MoVFeAl (P4mm)

MoVFeAl was derived from MoMnFeAl (P4mm) by replacing Mn by V.

Structure relaxed by r2SCAN in our DFT code. Also run on that structure: WC (GPAW). Relaxed separately: PBEsol (VASP) and the machine-learned potential SevenNet-0.

Computing times, on virtual CPUs of a shared Intel Xeon server
Method | k-points | One run
r2SCAN (our DFT code) | 13×13×7 | 2.8 min on 2 CPUs
r2SCAN (VASP) | 13×13×7 | not given
PBEsol (VASP) | 13×13×7 | not given
WC (GPAW) | 13×13×7 | not given
mBEEF (VASP) | 13×13×7 | not given
RPA@PBEsol (VASP) | n/a | not given
SevenNet-0 | n/a | under 1 s on 1 CPU
PBEsol+DMFT (w2dynamics) | 20×20×10 | not given
One run is the wall time to compute the 4-atom cell from scratch, at fixed geometry with those k-points, plus any analysis of its bands, orbitals and charges, which differs between methods. The RPA's time for a cell covers about twenty starts of its program, on the primitive cell and several k-meshes, which count as one run. DMFT's k-points and times are for primitive cells, which can have fewer atoms, and one run covers its bands and all the iterations of its loop.

r2SCAN tends to overstate a metal's moments. The Fermi velocity is from interpolated bands, which at times puts it 10 to 20% too low. The density of states is a broadened average over interpolated bands, and can be 20% or more from the value at the Fermi level itself. Bulk MoVFeAl was computed with parallel spins. At its relaxed geometry under PBEsol, the lower of two antiparallel starts ends about 35 meV per magnetic atom higher, and no other order was tried. That test may not hold for r2SCAN, which finds much larger moments.

{"space_group": "P4mm (No. 99)", "abc_angstrom": [3.116, 3.116, 5.748], "angles": [90, 90, 90], "sites": [["Al", "1a", 0, 0, 0.5015], ["V", "1b", 0.5, 0.5, 0.2319], ["Fe", "1b", 0.5, 0.5, 0.7438], ["Mo", "1a", 0, 0, 0.9952]]}

Property | Method and value
Formation energy (eV/atom) | PBEsol gives −0.095, SevenNet-0 gives −0.188
Spin moment per atom (μB) | PBEsol gives 0.58, WC gives 0.59
Volume per atom (Å³) | PBEsol gives 13.41, SevenNet-0 gives 13.78
Bulk modulus (GPa) | SevenNet-0 gives 150
Density of states at E_F (states/eV per atom) | PBEsol gives 0.75, WC gives 0.75
Mean Fermi velocity (10⁵ m/s) | PBEsol gives 2.1, WC gives 2.1

The hybrid HSE06 in our DFT code has no result, as its electronic state failed the program's own checks. Dynamical mean-field theory (PBEsol+DMFT in w2dynamics; U = 6.6 eV and J = 0.82 eV on Fe d; U = 3.2 eV and J = 0.53 eV on Mo d; U = 4.9 eV and J = 0.64 eV on V d) describes the paramagnet at 600 K. Such results depend on U and J. The paramagnet is a metal whose quasiparticles are damped, so its mass enhancement is rough. It has a mass enhancement of 2.1 and unscreened d moments of up to 1.1 μB.

At 0 K, SevenNet-0 finds it unstable, with imaginary vibration in a supercell of 16 atoms (down to 39i cm⁻¹). The RPA's numerical error is about 5 meV per atom in a crystal with a clear gap and 15 in one without (40 in a magnetic metal), or at times three times that, so it doesn't resolve smaller differences. Its formation energies count from magnetic elements whose own energies can be 0.1 to 0.2 eV per atom off. In RPA@PBEsol (VASP), at the r2SCAN geometry and so with some strain energy, this crystal's formation energy from the elements is −0.073 eV/atom.